Monoclinic VSeSH from first principles

This crystal was derived from VSe2H (R3m) by replacing 50% of the Se by S in an ordered pattern.

How was it computed?
VASP relaxed the cell in r2SCAN+D3(BJ), with PBE PAW potentials (H, S, V_sv, Se), a 520 eV cutoff, Gaussian smearing of 0.02 eV. That geometry also served for the hybrid HSE06+D3(BJ) (VASP).

Computing times, on virtual CPUs of a shared Intel Xeon server
Method | k-points | One run
r2SCAN+D3(BJ) (VASP) | 7×4×4 | 3.3 min on 1 CPU
r2SCAN+rVV10 (VASP) | 7×4×4 | 3.4 min on 1 CPU
HSE06+D3(BJ) (VASP) | 4×3×2 | 4.4 min on 4 CPUs
HSE12 (VASP) | 4×3×2 | 4.9 min on 4 CPUs
HSE06+BSE (VASP) | 9×5×5 | 19 min on 16 CPUs
One run is the wall time to compute the 8-atom cell from scratch, at fixed geometry with those k-points, plus any analysis of its bands, orbitals and charges, which differs between methods. The time of a method with +BSE in its name includes its semilocal bands and screening, but not the run whose gap it borrows.

The formation energy's elemental references include the S8 molecule. Optical values are for the mean permittivity over polarisations, from direct transitions, broadened by 0.1 eV or more, and lack excitons, local fields and phonons. They have a k-mesh of their own (14×8×8), which can leave them a few per cent off. For HSE06+D3(BJ) they come from the transitions of r2SCAN+D3(BJ), all moved by the difference between the direct gaps, which can jump by a few tenths of an eV where that gap changes its k-point or its bands. The onset of absorption is not the band gap. In tests on known crystals, it was typically 23% too low in PBEsol and 8% too low in r2SCAN, but 9% too high with the hybrid HSE06.

What does the calculation predict?
Band gap (eV): r2SCAN+D3(BJ) gives 0.98, HSE06+D3(BJ) gives 1.45
Formation energy (eV/atom): r2SCAN+D3(BJ) gives −0.687
Volume per atom (Å³): r2SCAN+D3(BJ) gives 14.06
Onset of strong absorption (10 per μm), in eV: r2SCAN+D3(BJ) gives 2.04, HSE06+D3(BJ) gives 2.55

In r2SCAN+D3(BJ) the gap is indirect; the valence edge is mainly V d and Se p; the conduction edge is mainly V d. VdW-DF2 in the program VASP disagrees on the volume per atom, giving 16.00 Å³.

What is known of its stability?
At 0 K, the machine-learned potential MACE-MPA-0+D3(BJ) finds no imaginary vibration in a supercell of 32 atoms.

Where are the atoms?
{"space_group": "Pm (No. 6)", "abc_angstrom": [5.502, 3.179, 6.654], "angles": [90, 104.86, 90], "sites": [["H", "1a", 0.3352, 0, 0.0063], ["H", "1b", 0.8306, 0.5, 0.9925], ["V", "1a", 0.9999, 0, 0.9991], ["V", "1b", 0.5003, 0.5, 0.0012], ["S", "1b", 0.094, 0.5, 0.762], ["Se", "1a", 0.5834, 0, 0.7341], ["S", "1a", 0.7426, 0, 0.238], ["Se", "1b", 0.247, 0.5, 0.2657]]}